Relaxed structures: Hf2Sn2S5Se3

In Hf2Sn2S5Se3, one S atom in 10 (site 2 of 5) was replaced by Cl, As or Sb. All runs used one cell of 24 atoms, in which the atoms and the lattice relaxed.

Cl substituting for S (site 2 of 5) in Hf2Sn2S5Se3 (Pm), 1 in 10, relaxed in r2SCAN+D3(BJ):
24
Lattice="-6.3769 3.6953 0.0254 6.3769 3.6953 -0.0254 0.0482 -3.6953 -12.2018" pbc="T T T"
S 0.013 0 -12.123
S 0.044 3.695 -12.026
Hf 1.044 -1.78 -10.701
Hf -2.042 0 -10.669
Hf 4.273 0 -10.659
Hf 1.044 1.78 -10.701
S 2.135 0 -9.259
Cl -4.223 0 -9.166
Se -1.035 -1.834 -9.047
Se -1.035 1.834 -9.047
S 0.045 0 -6.089
S -3.165 1.848 -6.062
S 3.211 1.847 -6.087
S 0.045 3.695 -6.086
Sn 5.365 1.849 -4.657
Sn 2.153 0 -4.622
Sn -1.012 1.846 -4.632
Sn 2.155 3.695 -4.607
S 1.096 1.841 -3.168
S 1.096 5.549 -3.168
Se -2.071 3.695 -3.015
Se 4.315 3.695 -3.027
Se 3.154 1.832 -0.04
Se -3.223 1.864 -0.015

Cl substituting for S (site 2 of 5) in Hf2Sn2S5Se3 (Pm), 1 in 10, relaxed in rVV10:
24
Lattice="-6.4892 3.7591 0.0294 6.4892 3.7591 -0.0294 0.0571 -3.7591 -12.1258" pbc="T T T"
S 0.011 0 -12.066
S 0.044 3.759 -11.956
Hf 1.061 -1.806 -10.639
Hf -2.074 0 -10.597
Hf 4.349 0 -10.588
Hf 1.061 1.806 -10.639
S 2.174 0 -9.189
Cl -4.293 0 -9.082
Se -1.05 -1.865 -8.956
Se -1.05 1.865 -8.956
S 0.061 0 -6.102
S -3.217 1.882 -6.071
S 3.272 1.877 -6.101
S 0.057 3.759 -6.099
Sn 2.199 0 -4.594
Sn -1.021 1.878 -4.613
Sn 5.468 1.881 -4.642
Sn 2.202 3.759 -4.576
S 1.118 1.87 -3.107
S 1.118 5.648 -3.107
Se 4.409 3.759 -2.961
Se -2.094 3.759 -2.95
Se 3.201 1.861 -0.067
Se -3.288 1.898 -0.037

As substituting for S (site 2 of 5) in Hf2Sn2S5Se3 (Pm), 1 in 10, relaxed in r2SCAN+D3(BJ):
24
Lattice="-6.408 3.7043 0.0179 6.408 3.7043 -0.0179 0.0356 -3.7043 -12.087" pbc="T T T"
S -0.006 0 -11.944
S -0.007 3.704 -11.939
Hf 1.074 -1.851 -10.556
Hf 1.074 1.851 -10.556
Hf -2.122 0 -10.533
Hf 4.276 0 -10.545
S 2.161 0 -9.167
Se -1.063 -1.861 -8.953
As -4.255 0 -8.956
Se -1.063 1.861 -8.953
S 0.042 0 -6.058
S 3.229 1.852 -6.059
S 0.042 3.704 -6.062
S -3.179 1.852 -6.041
Sn 2.161 0 -4.594
Sn -1.02 1.851 -4.609
Sn 5.388 1.854 -4.627
Sn 2.162 3.704 -4.597
S 1.096 1.854 -3.155
S 1.096 5.555 -3.155
Se -2.083 3.704 -2.995
Se 4.322 3.704 -3.012
Se 3.18 1.85 -0.059
Se -3.228 1.854 -0.041

As substituting for S (site 2 of 5) in Hf2Sn2S5Se3 (Pm), 1 in 10, relaxed in rVV10:
24
Lattice="-6.5165 3.7672 0.0228 6.5165 3.7672 -0.0228 0.0457 -3.7672 -12.0227" pbc="T T T"
S -0.005 0 -11.902
S -0.004 3.767 -11.897
Hf 1.096 -1.884 -10.511
Hf -2.154 0 -10.479
Hf 4.351 0 -10.495
Hf 1.096 1.884 -10.511
S 2.203 0 -9.116
Se -1.075 -1.892 -8.882
As -4.322 0 -8.872
Se -1.075 1.892 -8.882
S 0.055 0 -6.066
S 3.287 1.885 -6.072
S 0.055 3.767 -6.072
S -3.23 1.882 -6.049
Sn 2.205 0 -4.564
Sn -1.029 1.882 -4.583
Sn 5.488 1.886 -4.605
Sn 2.207 3.767 -4.562
S 1.119 1.885 -3.09
S 1.119 5.649 -3.09
Se -2.105 3.767 -2.922
Se 4.408 3.767 -2.941
Se -3.288 1.886 -0.078
Se 3.228 1.881 -0.1

Sb substituting for S (site 2 of 5) in Hf2Sn2S5Se3 (Pm), 1 in 10, spin-polarized, relaxed in r2SCAN+D3(BJ):
24
Lattice="-6.3707 3.711 0.0323 6.3707 3.711 -0.0323 0.0591 -3.711 -12.4678" pbc="T T T"
S 0.005 0 -12.374
S 0.019 3.711 -12.334
Hf 1.09 -1.83 -11.003
Hf -2.063 0 -10.969
Hf 1.09 1.83 -11.003
Hf 4.279 0 -10.919
S 2.16 0 -9.568
Se -1.026 -1.852 -9.316
Se -1.026 1.852 -9.316
Sb -4.224 0 -8.98
S 0.04 0 -6.162
S 3.223 1.838 -6.175
S 0.021 3.711 -6.168
S -3.147 1.873 -6.143
Sn 2.155 0 -4.696
Sn -1.011 1.856 -4.699
Sn 5.359 1.855 -4.732
Sn 2.156 3.711 -4.73
S 1.105 1.865 -3.264
S 1.105 5.557 -3.264
Se -2.063 3.711 -3.073
Se 4.297 3.711 -3.124
Se -3.202 1.852 -0.051
Se 3.169 1.859 -0.083

Sb substituting for S (site 2 of 5) in Hf2Sn2S5Se3 (Pm), 1 in 10, spin-polarized, relaxed in rVV10:
24
Lattice="-6.4787 3.7741 0.0398 6.4787 3.7741 -0.0398 0.0756 -3.7741 -12.3467" pbc="T T T"
S 0.013 0 -12.276
S 0.029 3.774 -12.227
Hf 1.12 -1.859 -10.904
Hf -2.082 0 -10.855
Hf 1.12 1.859 -10.904
Hf 4.359 0 -10.803
S 2.206 0 -9.456
Se -1.03 -1.881 -9.181
Se -1.03 1.881 -9.181
Sb -4.286 0 -8.83
S 0.054 0 -6.159
S 3.28 1.868 -6.183
S 0.033 3.774 -6.172
S -3.199 1.906 -6.143
Sn 2.201 0 -4.654
Sn -1.02 1.886 -4.663
Sn 5.458 1.888 -4.703
Sn 2.2 3.774 -4.685
S 1.13 1.898 -3.189
S 1.13 5.65 -3.189
Se -2.082 3.774 -2.986
Se 4.382 3.774 -3.045
Se -3.262 1.884 -0.078
Se 3.217 1.89 -0.118
